Relaxed structures: BaZrO3

In BaZrO3, one Zr atom in 8 was replaced by Hf or Ta. All runs used one cell of 40 atoms, in which the atoms and the lattice relaxed.

BaZrO3 (I4/mcm), relaxed in r2SCAN:
{"group": "I4/mcm", "cell": {"a": 5.945, "c": 8.413}, "sites": [["Ba", "4b", 0, 0.5, 0.25], ["O", "4a", 0, 0, 0.25], ["O", "8h", 0.2412, 0.2588, 0], ["Zr", "4c", 0, 0, 0]]}

Hf substituting for Zr in BaZrO3 (I4/mcm), 1 in 8, relaxed in r2SCAN:
{"group": "I4/m", "cell": {"a": 8.402, "c": 16.811}, "sites": [["Ba", "16i", 0.2498, 0.2498, 0.1249], ["Hf", "2a", 0, 0, 0], ["O", "4e", 0, 0, 0.1243], ["O", "4e", 0, 0, 0.3748], ["O", "8g", 0, 0.5, 0.1249], ["O", "8h", 0.0072, 0.2489, 0], ["O", "8h", 0.0073, 0.2501, 0.5], ["O", "16i", 0.0086, 0.75, 0.2497], ["Zr", "2b", 0, 0, 0.5], ["Zr", "4c", 0, 0.5, 0], ["Zr", "4d", 0, 0.5, 0.25], ["Zr", "4e", 0, 0, 0.2497]]}

Hf substituting for Zr in BaZrO3 (I4/mcm), 1 in 8, relaxed in PBEsol:
{"group": "I4/m", "cell": {"a": 8.336, "c": 16.745}, "sites": [["Ba", "16i", 0.2499, 0.2499, 0.1248], ["Hf", "2a", 0, 0, 0], ["O", "4e", 0, 0, 0.1244], ["O", "4e", 0, 0, 0.3748], ["O", "8g", 0, 0.5, 0.125], ["O", "8h", 0.0212, 0.2492, 0], ["O", "8h", 0.0216, 0.25, 0.5], ["O", "16i", 0.0239, 0.75, 0.2498], ["Zr", "2b", 0, 0, 0.5], ["Zr", "4c", 0, 0.5, 0], ["Zr", "4d", 0, 0.5, 0.25], ["Zr", "4e", 0, 0, 0.2497]]}

Ta substituting for Zr in BaZrO3 (I4/mcm), 1 in 8, spin-polarized, relaxed in r2SCAN:
{"group": "I4/m", "cell": {"a": 8.379, "c": 16.782}, "sites": [["Ba", "16i", 0.2495, 0.7505, 0.3747], ["O", "4e", 0, 0, 0.12], ["O", "4e", 0, 0, 0.3741], ["O", "8g", 0, 0.5, 0.1246], ["O", "8h", 0.0005, 0.2417, 0], ["O", "8h", 0.0005, 0.2507, 0.5], ["O", "16i", 0.002, 0.7504, 0.2484], ["Ta", "2a", 0, 0, 0], ["Zr", "2b", 0, 0, 0.5], ["Zr", "4c", 0, 0.5, 0], ["Zr", "4d", 0, 0.5, 0.25], ["Zr", "4e", 0, 0, 0.2492]]}

Ta substituting for Zr in BaZrO3 (I4/mcm), 1 in 8, spin-polarized, relaxed in PBEsol:
{"group": "I4/m", "cell": {"a": 8.331, "c": 16.682}, "sites": [["Ba", "16i", 0.2493, 0.7507, 0.3747], ["O", "4e", 0, 0, 0.1203], ["O", "4e", 0, 0, 0.374], ["O", "8g", 0, 0.5, 0.1246], ["O", "8h", 0.0007, 0.2422, 0], ["O", "8h", 0.0008, 0.2506, 0.5], ["O", "16i", 0.0022, 0.7504, 0.2483], ["Ta", "2a", 0, 0, 0], ["Zr", "2b", 0, 0, 0.5], ["Zr", "4c", 0, 0.5, 0], ["Zr", "4d", 0, 0.5, 0.25], ["Zr", "4e", 0, 0, 0.249]]}
